Relaxed structures: CaCu4In

In CaCu4In, every In atom was replaced by Cd, Sn or Tl. Each began in the structure of CaCu4In, and the atoms and the lattice relaxed within its symmetry.

CaCu4In (F-43m), relaxed in PBEsol+D3(BJ) (VASP):
{"group": "F-43m", "cell": {"a": 7.027}, "sites": [["Ca", "4a", 0, 0, 0], ["Cu", "16e", 0.1244, 0.1244, 0.6244], ["In", "4c", 0.25, 0.25, 0.25]]}

CaCu4In (F-43m), relaxed in mBEEF (VASP):
{"group": "F-43m", "cell": {"a": 7.217}, "sites": [["Ca", "4a", 0, 0, 0], ["Cu", "16e", 0.1241, 0.1241, 0.6241], ["In", "4c", 0.25, 0.25, 0.25]]}

CaCu4In (F-43m), relaxed in vdW-DF-C09 (SIESTA):
{"group": "F-43m", "cell": {"a": 7.145}, "sites": [["Ca", "4a", 0, 0, 0], ["Cu", "16e", 0.1245, 0.1245, 0.6245], ["In", "4c", 0.25, 0.25, 0.25]]}

CaCu4Cd (F-43m), relaxed in PBEsol+D3(BJ) (VASP):
{"group": "F-43m", "cell": {"a": 7.012}, "sites": [["Ca", "4a", 0, 0, 0], ["Cd", "4c", 0.25, 0.25, 0.25], ["Cu", "16e", 0.1244, 0.1244, 0.6244]]}

CaCu4Cd (F-43m), relaxed in mBEEF (VASP):
{"group": "F-43m", "cell": {"a": 7.217}, "sites": [["Ca", "4a", 0, 0, 0], ["Cd", "4d", 0.25, 0.25, 0.75], ["Cu", "16e", 0.124, 0.124, 0.376]]}

CaCu4Cd (F-43m), relaxed in HSE06 (our DFT code):
{"group": "F-43m", "cell": {"a": 7.294}, "sites": [["Ca", "4a", 0, 0, 0], ["Cd", "4d", 0.25, 0.25, 0.75], ["Cu", "16e", 0.1241, 0.1241, 0.3759]]}

CaCu4Sn (F-43m), relaxed in PBEsol (our DFT code):
{"group": "F-43m", "cell": {"a": 7.139}, "sites": [["Ca", "4a", 0, 0, 0], ["Cu", "16e", 0.125, 0.125, 0.375], ["Sn", "4d", 0.25, 0.25, 0.75]]}

CaCu4Sn (F-43m), relaxed in PBEsol+D3(BJ) (VASP):
{"group": "F-43m", "cell": {"a": 7.03}, "sites": [["Ca", "4a", 0, 0, 0], ["Cu", "16e", 0.125, 0.125, 0.625], ["Sn", "4c", 0.25, 0.25, 0.25]]}

CaCu4Sn (F-43m), relaxed in mBEEF (VASP):
{"group": "F-43m", "cell": {"a": 7.208}, "sites": [["Ca", "4a", 0, 0, 0], ["Cu", "16e", 0.1247, 0.1247, 0.6247], ["Sn", "4c", 0.25, 0.25, 0.25]]}

CaCu4Sn (F-43m), relaxed in HSE06 (our DFT code):
{"group": "F-43m", "cell": {"a": 7.266}, "sites": [["Ca", "4a", 0, 0, 0], ["Cu", "16e", 0.1252, 0.1252, 0.6252], ["Sn", "4c", 0.25, 0.25, 0.25]]}

CaCu4Tl (F-43m), relaxed in PBEsol (our DFT code):
{"group": "F-43m", "cell": {"a": 7.177}, "sites": [["Ca", "4a", 0, 0, 0], ["Cu", "16e", 0.1246, 0.1246, 0.3754], ["Tl", "4d", 0.25, 0.25, 0.75]]}

CaCu4Tl (F-43m), relaxed in PBEsol+D3(BJ) (VASP):
{"group": "F-43m", "cell": {"a": 7.061}, "sites": [["Ca", "4a", 0, 0, 0], ["Cu", "16e", 0.1246, 0.1246, 0.3754], ["Tl", "4d", 0.25, 0.25, 0.75]]}

CaCu4Tl (F-43m), relaxed in mBEEF (VASP):
{"group": "F-43m", "cell": {"a": 7.254}, "sites": [["Ca", "4a", 0, 0, 0], ["Cu", "16e", 0.1244, 0.1244, 0.6244], ["Tl", "4c", 0.25, 0.25, 0.25]]}

CaCu4Tl (F-43m), relaxed in HSE06 (our DFT code):
{"group": "F-43m", "cell": {"a": 7.324}, "sites": [["Ca", "4a", 0, 0, 0], ["Cu", "16e", 0.1245, 0.1245, 0.3755], ["Tl", "4d", 0.25, 0.25, 0.75]]}

CaCu4Tl (F-43m), relaxed in vdW-DF-C09 (SIESTA):
{"group": "F-43m", "cell": {"a": 7.19}, "sites": [["Ca", "4a", 0, 0, 0], ["Cu", "16e", 0.1248, 0.1248, 0.3752], ["Tl", "4d", 0.25, 0.25, 0.75]]}

CaCu4Cd (F-43m), held on the lattice of CaCu4In, relaxed in r2SCAN (our DFT code):
{"group": "F-43m", "cell": {"a": 7.186}, "sites": [["Ca", "4a", 0, 0, 0], ["Cd", "4d", 0.25, 0.25, 0.75], ["Cu", "16e", 0.1242, 0.1242, 0.3758]]}

CaCu4Cd (F-43m), held on the lattice of CaCu4In, relaxed in PBEsol (our DFT code):
{"group": "F-43m", "cell": {"a": 7.136}, "sites": [["Ca", "4a", 0, 0, 0], ["Cd", "4d", 0.25, 0.25, 0.75], ["Cu", "16e", 0.1243, 0.1243, 0.3757]]}

CaCu4Cd (F-43m), held on the lattice of CaCu4In, relaxed in PBEsol+D3(BJ) (VASP):
{"group": "F-43m", "cell": {"a": 7.027}, "sites": [["Ca", "4a", 0, 0, 0], ["Cd", "4d", 0.25, 0.25, 0.75], ["Cu", "16e", 0.1244, 0.1244, 0.3756]]}

CaCu4Cd (F-43m), held on the lattice of CaCu4In, relaxed in mBEEF (VASP):
{"group": "F-43m", "cell": {"a": 7.217}, "sites": [["Ca", "4a", 0, 0, 0], ["Cd", "4c", 0.25, 0.25, 0.25], ["Cu", "16e", 0.124, 0.124, 0.624]]}

CaCu4Cd (F-43m), held on the lattice of CaCu4In, relaxed in HSE06 (our DFT code):
{"group": "F-43m", "cell": {"a": 7.283}, "sites": [["Ca", "4a", 0, 0, 0], ["Cd", "4c", 0.25, 0.25, 0.25], ["Cu", "16e", 0.1242, 0.1242, 0.6242]]}
